Computed properties of Co4InS8 (F-43m)

The starting structure is a calculated one from the Alexandria database (agm006093212).

How was it computed?
We optimised the atoms and lattice with plane-wave PBEsol in our DFT code, keeping the symmetry. We then ran the hybrid HSE06 (our DFT code) on the result. For comparison we relaxed it with the machine-learned potential PET-OMat-S.

Computing times, on virtual CPUs of a shared AMD EPYC server
Method | k-points | One run
PBEsol (our DFT code) | 6×6×6 | 30 s on 1 CPU
r2SCAN (VASP) | 6×6×6 | not given
rMS-RPBEl (VASP) | 6×6×6 | not given
HSE06 (our DFT code) | 6×6×6 | 52 s on 8 CPUs
HSE06 (VASP) | 6×6×6 | not given
PET-OMat-S | n/a | under 1 s on 1 CPU
PBEsol+DMFT (w2dynamics) | 6×6×6 | not given
One run is the wall time to compute the 13-atom cell from scratch, at fixed geometry with those k-points, plus any analysis of its bands, orbitals and charges, which differs between methods. HSE06 (VASP) takes its exact exchange from every second k-point along each axis. DMFT's k-points and times are for primitive cells, which can have fewer atoms, and one run covers its bands and all the iterations of its loop.

The properties listed below are for a state with no moment on Co. The formation energy's elemental references include the S8 molecule. HSE06 tends to make a metal's bands too wide and its moments too large, so a GGA is often nearer to measurement. The density of states is a broadened average over interpolated bands, and can be 20% or more from the value at the Fermi level itself.

Where are the atoms?
The crystal is cubic (F-43m). Its primitive cell in extended XYZ format, in Å:
13
Lattice="0 4.8154 4.8154 4.8154 0 4.8154 4.8154 4.8154 0" pbc="T T T"
S 6.213 8.233 6.213
S 6.213 6.213 8.233
S 8.233 8.233 8.233
S 8.233 6.213 6.213
S 5.847 3.784 5.847
S 5.847 5.847 3.784
S 3.784 3.784 3.784
S 3.784 5.847 5.847
Co 3.648 5.983 3.648
Co 3.648 3.648 5.983
Co 5.983 5.983 5.983
Co 5.983 3.648 3.648
In 0 0 0

What does the calculation predict?
Property | Method and value
Formation energy (eV/atom) | PBEsol gives −0.482, PET-OMat-S gives −0.404
Volume per atom (Å³) | PBEsol gives 17.18, PET-OMat-S gives 18.07
Bulk modulus (GPa) | PBEsol gives 81, PET-OMat-S gives 67
Density of states within 0.4 eV of E_F (states/eV per atom) | PBEsol gives 0.69, HSE06 gives 0.37
Shear modulus (GPa) | PBEsol gives 19, PET-OMat-S gives 27

It has no band gap in PBEsol, and the states at the Fermi level are mainly Co d and S p. It has none in HSE06 either. Dynamical mean-field theory (PBEsol+DMFT in w2dynamics; U = 7.3 eV and J = 0.88 eV on Co d; a static U of 3 eV on S p) describes the paramagnet at 600 K. Such results depend on U and J, and some true Mott insulators stay metals. The paramagnet is a Fermi liquid. It has a mass enhancement of 1.1 and no large unscreened d moment.

What is known of its stability?
At 0 K, PBEsol finds no imaginary vibration at the zone centre.